Crystal record: Fe3Co4Ni5 (P4/mmm)

The starting structure is that of Ni3Fe (Pm-3m), with 4/9 of the Ni replaced by Co in one ordered arrangement.

How was it computed?
The geometry is from PBEsol (GPAW, 650 eV cutoff) under symmetry constraints. Single-point runs followed with LAK (VASP) and all-electron LDA (FLEUR). Values from the machine-learned potential MACE-MPA-0 follow a separate relaxation.

Computing times, on virtual CPUs of a shared Intel Xeon server
Method | k-points | One run
PBEsol (GPAW) | 9×9×3 | 7.2 min on 8 CPUs
LDA (FLEUR) | 9×9×3 | not given
LAK (VASP) | 9×9×3 | not given
MACE-MPA-0 | n/a | under 1 s on 1 CPU
One run is the wall time to compute the 12-atom cell from scratch, at fixed geometry with those k-points, plus any analysis of its bands, orbitals and charges, which differs between methods.

The density of states is a broadened average over interpolated bands, and can be 20% or more from the value at the Fermi level itself. The spins were started parallel, and another order may lie lower.

Where are the atoms?
data_Fe3Co4Ni5
_symmetry_space_group_name_H-M 'P4/mmm'
_symmetry_Int_Tables_number 123
_cell_length_a 3.49
_cell_length_b 3.49
_cell_length_c 10.506
_cell_angle_alpha 90
_cell_angle_beta 90
_cell_angle_gamma 90
loop_
_atom_site_label
_atom_site_fract_x
_atom_site_fract_y
_atom_site_fract_z
Fe1 0 0 0.1643
Fe2 0 0 0.5
Co1 0 0.5 0
Co2 0.5 0.5 0.1665
Ni1 0 0.5 0.3335
Ni2 0.5 0.5 0.5

What is known of its stability?
At 0 K, MACE-MPA-0 finds no imaginary vibration in a supercell of 48 atoms.

What does the calculation predict?
Property | Method and value
Formation energy (eV/atom) | PBEsol gives −0.045, MACE-MPA-0 gives −0.045
Spin moment per atom (μB) | PBEsol gives 1.44, LAK gives 1.63, LDA gives 1.40
Volume per atom (Å³) | PBEsol gives 10.66, MACE-MPA-0 gives 11.23
Bulk modulus (GPa) | MACE-MPA-0 gives 185
Density of states within 0.4 eV of E_F (states/eV per atom) | PBEsol gives 0.95, LAK gives 0.59, LDA gives 1.12

It has no band gap in PBEsol, and the states at the Fermi level are mainly Co d and Ni d.